Relaxed structures: Al2PAs

In Al2PAs at 1 GPa, every Al atom was replaced by Ga or In. Each began in the structure of Al2PAs, and the atoms and the lattice relaxed at 1 GPa within its symmetry.

Ga2PAs (R3m), at 1 GPa, relaxed in PBE (VASP):
{"group": "R3m", "cell": {"a": 3.958, "c": 19.403}, "sites": [["As", "3a", 0, 0, 0.6248], ["Ga", "3a", 0, 0, 0.0027], ["Ga", "3a", 0, 0, 0.4974], ["P", "3a", 0, 0, 0.1251]]}

In2PAs (R3m), at 1 GPa, relaxed in PBE (VASP):
{"group": "R3m", "cell": {"a": 4.268, "c": 20.929}, "sites": [["As", "3a", 0, 0, 0.3754], ["In", "3a", 0, 0, 0.5024], ["In", "3a", 0, 0, 0.9975], ["P", "3a", 0, 0, 0.8747]]}
